Relaxed structures: VNbO4

In VNbO4, every O atom was replaced by S or Se. Each began in the structure of VNbO4, and the atoms and the lattice relaxed within its symmetry.

VNbSe4 (Cmmm), spin-polarized, unstable to distortion according to a learned potential, relaxed in PBEsol (VASP):
{"group": "Cmmm", "cell": {"a": 8.668, "b": 8.734, "c": 3.354}, "sites": [["Nb", "2d", 0, 0, 0.5], ["Se", "4h", 0.2006, 0.5, 0.5], ["Se", "4i", 0, 0.2159, 0], ["V", "2b", 0, 0.5, 0]]}
